Relaxed structures: In3Ga4P6As

In In3Ga4P6As, every P atom was replaced by N or Sb. Each began in the structure of In3Ga4P6As, and the atoms and the lattice relaxed within its symmetry.

In3Ga4N6As (Cm), relaxed in PBEsol (VASP):
{"group": "Cm", "cell": {"a": 15.15, "b": 3.388, "c": 8.478, "beta": 112.06}, "sites": [["As", "2a", 0.3611, 0.5, 0.8218], ["Ga", "2a", 0.0225, 0, 0.0297], ["Ga", "2a", 0.2141, 0.5, 0.1456], ["Ga", "2a", 0.2627, 0, 0.8695], ["Ga", "2a", 0.3553, 0.5, 0.5335], ["In", "2a", 0.0605, 0.5, 0.7189], ["In", "2a", 0.1519, 0, 0.4391], ["In", "2a", 0.4264, 0, 0.2655], ["N", "2a", 0.0089, 0, 0.2468], ["N", "2a", 0.0805, 0.5, 0.9903], ["N", "2a", 0.1399, 0, 0.6865], ["N", "2a", 0.2234, 0.5, 0.3812], ["N", "2a", 0.2729, 0, 0.1043], ["N", "2a", 0.42, 0, 0.5173]]}

In3Ga4Sb6As (Cm), relaxed in PBEsol (VASP):
{"group": "Cm", "cell": {"a": 19.144, "b": 4.405, "c": 10.77, "beta": 111.98}, "sites": [["As", "2a", 0.3574, 0.5, 0.8238], ["Ga", "2a", 0.2117, 0.5, 0.1342], ["Ga", "2a", 0.2956, 0, 0.8531], ["Ga", "2a", 0.3597, 0.5, 0.5937], ["Ga", "2a", 0.4897, 0.5, 0.9893], ["In", "2a", 0.079, 0.5, 0.727], ["In", "2a", 0.1438, 0, 0.414], ["In", "2a", 0.4197, 0, 0.2894], ["Sb", "2a", 0.066, 0.5, 0.9771], ["Sb", "2a", 0.1546, 0, 0.6802], ["Sb", "2a", 0.2264, 0.5, 0.3895], ["Sb", "2a", 0.2762, 0, 0.0864], ["Sb", "2a", 0.4269, 0, 0.5544], ["Sb", "2a", 0.4935, 0.5, 0.2378]]}
